Relaxed structures: IrBi2

In IrBi2, every Bi atom was replaced by P or As. Each began in the structure of IrBi2, and the atoms and the lattice relaxed within its symmetry.

IrBi2 (P21/c), relaxed in r2SCAN (VASP):
{"group": "P2_1/c", "cell": {"a": 6.945, "b": 6.848, "c": 7.033, "beta": 115.71}, "sites": [["Bi", "4e", 0.1461, 0.1384, 0.8782], ["Bi", "4e", 0.3464, 0.6396, 0.1746], ["Ir", "4e", 0.2718, 0.0011, 0.2895]]}

IrBi2 (P21/c), relaxed in LDA (SIESTA):
{"group": "P2_1/c", "cell": {"a": 6.887, "b": 6.786, "c": 6.99, "beta": 116.92}, "sites": [["Bi", "4e", 0.1457, 0.1397, 0.8806], ["Bi", "4e", 0.3448, 0.6394, 0.1802], ["Ir", "4e", 0.2768, 0.0021, 0.296]]}

IrAs2 (P21/c), relaxed in LDA (SIESTA):
{"group": "P2_1/c", "cell": {"a": 6.06, "b": 6.071, "c": 6.17, "beta": 113.64}, "sites": [["As", "4e", 0.1547, 0.1278, 0.8752], ["As", "4e", 0.3378, 0.6302, 0.1857], ["Ir", "4e", 0.2733, 0.0006, 0.2933]]}
